Ba2LaCo3O7 (P1)

The starting structure is that of YBa2Cu3O7 (Pmmm), with Cu replaced by Co, and Y replaced by La.

Method
VASP relaxed the atoms and the lattice in PBE+U, with PBE PAW potentials (O, Co, Ba_sv_GW, La), a 520 eV cutoff, Gaussian smearing of 0.05 eV, U = 3.32 eV on Co d and 6×6×2 k-points along the computed cell's own vectors. r2SCAN was run once at that geometry, with no U, from the same starting spins. The spins are collinear and spin–orbit coupling is left out, so no moment has an orbital part. An atom's moment is the part within a sphere round it, so the atoms' moments needn't add up to the cell's. In a test, such moments on V to Ni lay typically 0.2 to 0.4 μB from measured ordered moments. In a test, a search of spin orders like the one below ended with antiparallel spins for three in four known antiferromagnets, and with parallel ones for seven in eight ferromagnets.

Computing times, on virtual CPUs of a shared Intel Xeon server
Method | k-points | Work | Runs | Total CPU time
PBE+U (VASP) | 6×6×2 | 1 cell of 13 atoms, relaxed | 41 | 43 h
r2SCAN (VASP) | 6×6×2 | 1 cell of 13 atoms, fixed geometry | 1 | 6.2 h
A total includes any relaxation, mostly from another method's geometry, and further runs for band edges, spin states, other properties or references, whose cells and meshes can differ.

The relaxed crystal lies within 0.1 Å of the higher symmetry P2/m. In a test of crystals so near a higher symmetry, about one in twenty had stopped over 1 meV per atom short of its minimum. In a metal, r2SCAN tends to overstate moments. The PBE+U formation energy is against the pure elements, each relaxed by the same method but with no U on Co. It includes the fitted corrections of Wang et al. (2021) that the Materials Project uses: −0.687 eV for each O and −1.638 eV for each Co. In a test on known compounds, such values lay typically 0.05 eV per atom from measured enthalpies, and over 0.18 in one case of ten. It doesn't show whether the crystal is stable against other compounds.

Structure
The crystal is triclinic, P1 (No. 1), with a = 3.946 Å, b = 4.029 Å, c = 11.685 Å, α = 89.6°, β = 90.0°, γ = 89.6°. These and the sites are of the conventional cell, and the computed one has 13 atoms.

Element | Site | Position | Spin moment in PBE+U (μB) | Spin moment in r2SCAN (μB)
O | 1a | 0.0019, 0.4977, 0.0011 | 0.02 | 0.05
O | 1a | 0.4970, 0.9987, 0.3682 | 0.04 | 0.08
O | 1a | 0.4957, 0.9940, 0.6347 | 0.04 | 0.08
O | 1a | 0.9992, 0.4955, 0.3673 | 0.03 | 0.07
O | 1a | 0.9986, 0.4920, 0.6344 | 0.03 | 0.07
O | 1a | 0.9941, 0.0022, 0.1599 | 0.10 | 0.16
O | 1a | 0.9967, 0.9924, 0.8424 | 0.10 | 0.16
Co | 1a | 0.0018, 0.0030, 0.3374 | 2.55 | 2.49
Co | 1a | 0.0015, 0.9966, 0.6649 | 2.56 | 2.49
Co | 1a | 0.9989, 0.9975, 0.0013 | 2.35 | 2.24
Ba | 1a | 0.5041, 0.5105, 0.1782 | 0.00 | 0.00
Ba | 1a | 0.5031, 0.4922, 0.8242 | 0.00 | 0.00
La | 1a | 0.4993, 0.4970, 0.5012 | 0.01 | 0.00

Results
Property | Method and value
Net spin moment of the 13-atom cell | PBE+U gives 8.00 μB, r2SCAN gives 8.00 μB
Formation energy | PBE+U gives −2.335 eV/atom
Volume | PBE+U gives 14.29 Å³ per atom

In PBE+U the state given has parallel spins, and no gap or one of under 0.1 eV. Its spins started with sizes of 4 μB on Co. The crystal was first relaxed from a start with parallel spins, and two other patterns of signs were then tried at that geometry. The first state was taken further. The nearest other had antiparallel spins that cancel, and lay 4 meV per atom of Co above it. So small a difference leaves the true order open. While the symmetry was kept, the lowest of these states had partly filled d levels and no gap. So it was relaxed again with no symmetry, which lets the d orbitals fill otherwise. That lowered it by 10 meV per atom, and gave the structure and values here. The orders weren't compared again. Any distortions of under 0.02 Å were then averaged out. The crystal started in the space group Pmmm and ended in P1. That change may belong to this one state at 0 K, and need not be seen in a sample.